Crystal record: Fe2Br3I3 (Amm2)

This crystal was built from Ru2Br3I3 (Amm2; itself made from RuBr3 by substitution) by replacing Ru by Fe.

How was it computed?
We optimised the atoms and lattice with plane-wave rev-vdW-DF2 in VASP, keeping the symmetry. We then ran PBE (GPAW) on the result.

Computing times, on virtual CPUs of a shared server
Method | k-points | One run
rev-vdW-DF2 (VASP) | 7×7×7 | not given
PBE (GPAW) | 7×7×7 | 4.2 min on 6 CPUs
One run is the wall time to compute the 8-atom cell from scratch, at fixed geometry with those k-points, plus any analysis of its bands, orbitals and charges, which differs between methods.

The density of states is a broadened average over interpolated bands, and can be 20% or more from the value at the Fermi level itself. rev-vdW-DF2 often misses the gap of magnetic compounds like this one. The formation energy's elemental references include the Br2 molecule and the I2 molecule. The spins were started parallel, and another order may lie lower.

Where are the atoms?
The crystal is orthorhombic (Amm2). Its primitive cell in POSCAR format:
Fe2Br3I3
1.0
0 0 6.2019
6.6166 0.0119 0
-3.2666 5.7541 0
Br Fe I
3 2 3
Direct
0 0.0109 0.3265
0 0.3265 0.0109
0.5 0.2983 0.2983
0.7792 0.0071 0.0071
0.2208 0.0071 0.0071
0.5 0.6788 0.0084
0.5 0.0084 0.6788
0 0.6628 0.6628

What does the calculation predict?
Method | Formation energy (eV/atom) | Spin moment per atom (μB) | Volume per atom (Å³) | Density of states at E_F (states/eV per atom)
rev-vdW-DF2 | −0.515 | 1.00 | 29.55 | 0.90
PBE | n/a | 1.00 | n/a | 0.72

It has no band gap in rev-vdW-DF2, and the states at the Fermi level are mainly Fe d and I p.